Relaxed structures: AlB3N2P2

In AlB3N2P2, every Al atom was replaced by Ga or In. Each began in the structure of AlB3N2P2, and the atoms and the lattice relaxed within its symmetry.

InB3N2P2 (Amm2), unstable to distortion according to a learned potential, relaxed in PBEsol (VASP):
{"group": "Amm2", "cell": {"a": 2.949, "b": 8.547, "c": 7.625}, "sites": [["B", "2b", 0.5, 0, 0.4399], ["B", "4d", 0, 0.132, 0.7534], ["In", "2b", 0.5, 0, 0.0933], ["N", "2a", 0, 0, 0.3529], ["N", "2a", 0, 0, 0.8701], ["P", "4e", 0.5, 0.1942, 0.6185]]}
